Relaxed structures: Zr2TiNb3N6

One point defect at a time was put into Zr2TiNb3N6: N vacancy (site 1 of 6); Ti-on-Nb antisite (site 2 of 3). The perfect cell has 48 atoms. Its lattice was held, and the atoms relaxed.

Zr2TiNb3N6 (P3m1), relaxed in r2SCAN+SOC:
{"group": "P3m1", "cell": {"a": 3.032, "c": 16.449}, "sites": [["N", "1b", "1/3", "2/3", 0.005], ["N", "1b", "1/3", "2/3", 0.1633], ["N", "1b", "1/3", "2/3", 0.3285], ["N", "1b", "1/3", "2/3", 0.4938], ["N", "1b", "1/3", "2/3", 0.6677], ["N", "1b", "1/3", "2/3", 0.8417], ["Nb", "1a", 0, 0, 0.413], ["Nb", "1c", "2/3", "1/3", 0.2441], ["Nb", "1c", "2/3", "1/3", 0.9233], ["Ti", "1a", 0, 0, 0.0839], ["Zr", "1a", 0, 0, 0.7518], ["Zr", "1c", "2/3", "1/3", 0.584]]}

A neutral N vacancy (site 1 of 6) in Zr2TiNb3N6 (P3m1), 48-atom cell, relaxed in r2SCAN:
{"group": "P3m1", "cell": {"a": 6.061, "c": 16.451}, "sites": [["N", "1a", 0, 0, 0.0023], ["N", "1a", 0, 0, 0.1626], ["N", "1a", 0, 0, 0.3283], ["N", "1a", 0, 0, 0.4937], ["N", "1a", 0, 0, 0.6694], ["N", "3d", 0.0001, 0.5001, 0.1631], ["N", "3d", 0.0002, 0.5001, 0.4935], ["N", "3d", 0.0009, 0.5005, 0.6681], ["N", "3d", 0.5001, 0.0001, 0.3284], ["N", "3d", 0.5001, 0.0002, 0.8427], ["N", "3d", 0.501, 0.002, 0.0053], ["Nb", "1b", "1/3", "2/3", 0.4133], ["Nb", "1c", "2/3", "1/3", 0.2434], ["Nb", "1c", "2/3", "1/3", 0.9225], ["Nb", "3d", 0.1668, 0.3336, 0.2437], ["Nb", "3d", 0.1687, 0.3374, 0.9233], ["Nb", "3d", 0.3335, 0.1667, 0.4129], ["Ti", "1b", "1/3", "2/3", 0.0835], ["Ti", "3d", 0.3327, 0.1664, 0.0827], ["Zr", "1b", "1/3", "2/3", 0.7544], ["Zr", "1c", "2/3", "1/3", 0.5829], ["Zr", "3d", 0.1662, 0.3324, 0.5843], ["Zr", "3d", 0.3371, 0.1685, 0.7525]]}

A neutral N vacancy (site 1 of 6) in Zr2TiNb3N6 (P3m1), 48-atom cell, relaxed in PBEsol:
{"group": "P3m1", "cell": {"a": 6.028, "c": 16.291}, "sites": [["N", "1a", 0, 0, 0.0021], ["N", "1a", 0, 0, 0.1627], ["N", "1a", 0, 0, 0.3282], ["N", "1a", 0, 0, 0.4931], ["N", "1a", 0, 0, 0.6696], ["N", "3d", 0.0001, 0.5001, 0.4931], ["N", "3d", 0.0002, 0.5001, 0.1632], ["N", "3d", 0.0005, 0.5003, 0.668], ["N", "3d", 0.5, 0.0001, 0.843], ["N", "3d", 0.5001, 0.0001, 0.3283], ["N", "3d", 0.5008, 0.0016, 0.0055], ["Nb", "1b", "1/3", "2/3", 0.413], ["Nb", "1c", "2/3", "1/3", 0.2433], ["Nb", "1c", "2/3", "1/3", 0.9226], ["Nb", "3d", 0.1667, 0.3335, 0.2437], ["Nb", "3d", 0.1687, 0.3375, 0.9238], ["Nb", "3d", 0.3334, 0.1667, 0.4126], ["Ti", "1b", "1/3", "2/3", 0.0838], ["Ti", "3d", 0.333, 0.1665, 0.0829], ["Zr", "1b", "1/3", "2/3", 0.7546], ["Zr", "1c", "2/3", "1/3", 0.5825], ["Zr", "3d", 0.1663, 0.3326, 0.584], ["Zr", "3d", 0.3369, 0.1685, 0.7526]]}

A neutral N vacancy (site 1 of 6) in Zr2TiNb3N6 (P3m1), 48-atom cell, relaxed in r2SCAN+SOC:
{"group": "P3m1", "cell": {"a": 6.063, "c": 16.449}, "sites": [["N", "1a", 0, 0, 0.0023], ["N", "1a", 0, 0, 0.1626], ["N", "1a", 0, 0, 0.3283], ["N", "1a", 0, 0, 0.4937], ["N", "1a", 0, 0, 0.6694], ["N", "3d", 0.0001, 0.5, 0.1631], ["N", "3d", 0.0002, 0.5001, 0.4936], ["N", "3d", 0.001, 0.5005, 0.6681], ["N", "3d", 0.5001, 0.0001, 0.3284], ["N", "3d", 0.5001, 0.0002, 0.8426], ["N", "3d", 0.501, 0.002, 0.0053], ["Nb", "1b", "1/3", "2/3", 0.4133], ["Nb", "1c", "2/3", "1/3", 0.2434], ["Nb", "1c", "2/3", "1/3", 0.9225], ["Nb", "3d", 0.1668, 0.3336, 0.2437], ["Nb", "3d", 0.1687, 0.3374, 0.9233], ["Nb", "3d", 0.3335, 0.1667, 0.4129], ["Ti", "1b", "1/3", "2/3", 0.0835], ["Ti", "3d", 0.3327, 0.1663, 0.0827], ["Zr", "1b", "1/3", "2/3", 0.7544], ["Zr", "1c", "2/3", "1/3", 0.5829], ["Zr", "3d", 0.1662, 0.3324, 0.5843], ["Zr", "3d", 0.3371, 0.1685, 0.7525]]}

A neutral Ti-on-Nb antisite (site 2 of 3) in Zr2TiNb3N6 (P3m1), 48-atom cell, relaxed in r2SCAN:
{"group": "P3m1", "cell": {"a": 6.061, "c": 16.451}, "sites": [["N", "1a", 0, 0, 0.0053], ["N", "1a", 0, 0, 0.1641], ["N", "1a", 0, 0, 0.3289], ["N", "1a", 0, 0, 0.4936], ["N", "1a", 0, 0, 0.6666], ["N", "1a", 0, 0, 0.8416], ["N", "3d", 0.0004, 0.5002, 0.6667], ["N", "3d", 0.0004, 0.5002, 0.1641], ["N", "3d", 0.0015, 0.5008, 0.3291], ["N", "3d", 0.0018, 0.5009, 0.493], ["N", "3d", 0.5, 0.0001, 0.0054], ["N", "3d", 0.5, 0.0001, 0.8415], ["Nb", "1c", "2/3", "1/3", 0.2453], ["Nb", "1c", "2/3", "1/3", 0.9233], ["Nb", "3d", 0.1666, 0.3332, 0.9233], ["Nb", "3d", 0.1671, 0.3341, 0.2454], ["Nb", "3d", 0.3342, 0.1671, 0.4131], ["Ti", "1b", "1/3", "2/3", 0.0844], ["Ti", "1b", "1/3", "2/3", 0.4139], ["Ti", "3d", 0.3334, 0.1667, 0.0847], ["Zr", "1b", "1/3", "2/3", 0.7515], ["Zr", "1c", "2/3", "1/3", 0.5823], ["Zr", "3d", 0.1669, 0.3338, 0.5821], ["Zr", "3d", 0.3332, 0.1666, 0.7513]]}

A neutral Ti-on-Nb antisite (site 2 of 3) in Zr2TiNb3N6 (P3m1), 48-atom cell, relaxed in PBEsol:
{"group": "P3m1", "cell": {"a": 6.028, "c": 16.291}, "sites": [["N", "1a", 0, 0, 0.0053], ["N", "1a", 0, 0, 0.1642], ["N", "1a", 0, 0, 0.3288], ["N", "1a", 0, 0, 0.4929], ["N", "1a", 0, 0, 0.6667], ["N", "1a", 0, 0, 0.8421], ["N", "3d", 0.0003, 0.5002, 0.6668], ["N", "3d", 0.0004, 0.5002, 0.1642], ["N", "3d", 0.0018, 0.5009, 0.3291], ["N", "3d", 0.002, 0.501, 0.4923], ["N", "3d", 0.5, 0.0001, 0.0054], ["N", "3d", 0.5, 0.0001, 0.842], ["Nb", "1c", "2/3", "1/3", 0.2453], ["Nb", "1c", "2/3", "1/3", 0.9236], ["Nb", "3d", 0.1666, 0.3332, 0.9235], ["Nb", "3d", 0.167, 0.3341, 0.2454], ["Nb", "3d", 0.3342, 0.1671, 0.4127], ["Ti", "1b", "1/3", "2/3", 0.0846], ["Ti", "1b", "1/3", "2/3", 0.4135], ["Ti", "3d", 0.3333, 0.1666, 0.0849], ["Zr", "1b", "1/3", "2/3", 0.7518], ["Zr", "1c", "2/3", "1/3", 0.5818], ["Zr", "3d", 0.1669, 0.3339, 0.5817], ["Zr", "3d", 0.3332, 0.1666, 0.7517]]}

A neutral Ti-on-Nb antisite (site 2 of 3) in Zr2TiNb3N6 (P3m1), 48-atom cell, relaxed in r2SCAN+SOC:
{"group": "P3m1", "cell": {"a": 6.063, "c": 16.449}, "sites": [["N", "1a", 0, 0, 0.0053], ["N", "1a", 0, 0, 0.1641], ["N", "1a", 0, 0, 0.3289], ["N", "1a", 0, 0, 0.4936], ["N", "1a", 0, 0, 0.6666], ["N", "1a", 0, 0, 0.8416], ["N", "3d", 0.0004, 0.5002, 0.6667], ["N", "3d", 0.0005, 0.5002, 0.1641], ["N", "3d", 0.0015, 0.5008, 0.3291], ["N", "3d", 0.0018, 0.5009, 0.493], ["N", "3d", 0.5, 0.0001, 0.0053], ["N", "3d", 0.5, 0.0001, 0.8415], ["Nb", "1c", "2/3", "1/3", 0.2453], ["Nb", "1c", "2/3", "1/3", 0.9233], ["Nb", "3d", 0.1666, 0.3332, 0.9233], ["Nb", "3d", 0.1671, 0.3341, 0.2454], ["Nb", "3d", 0.3342, 0.1671, 0.4131], ["Ti", "1b", "1/3", "2/3", 0.0844], ["Ti", "1b", "1/3", "2/3", 0.4139], ["Ti", "3d", 0.3334, 0.1667, 0.0847], ["Zr", "1b", "1/3", "2/3", 0.7514], ["Zr", "1c", "2/3", "1/3", 0.5823], ["Zr", "3d", 0.1669, 0.3338, 0.5821], ["Zr", "3d", 0.3332, 0.1666, 0.7513]]}
